Relaxed structures: SiO2

In SiO2, every O atom was replaced by S or Se. Each began in the structure of SiO2, and the atoms and the lattice relaxed within its symmetry.

SiS2 (P3221), relaxed in r2SCAN (our DFT code):
{"group": "P3_221", "cell": {"a": 5.755, "c": 6.804}, "sites": [["S", "6c", 0.0578, 0.6876, 0.5931], ["Si", "3a", 0, 0.4552, "1/3"]]}

SiS2 (P3221), relaxed in r2SCAN+D4 (VASP):
{"group": "P3_221", "cell": {"a": 5.702, "c": 6.769}, "sites": [["S", "6c", 0.0532, 0.6863, 0.5936], ["Si", "3a", 0, 0.4535, "1/3"]]}

SiSe2 (P3221), relaxed in r2SCAN (our DFT code):
{"group": "P3_221", "cell": {"a": 6.071, "c": 7.254}, "sites": [["Se", "6c", 0.0486, 0.6834, 0.5976], ["Si", "3a", 0, 0.4549, "1/3"]]}

SiSe2 (P3221), relaxed in r2SCAN+D4 (VASP):
{"group": "P3_221", "cell": {"a": 6.014, "c": 7.218}, "sites": [["Se", "6c", 0.0433, 0.6823, 0.598], ["Si", "3a", 0, 0.4533, "1/3"]]}
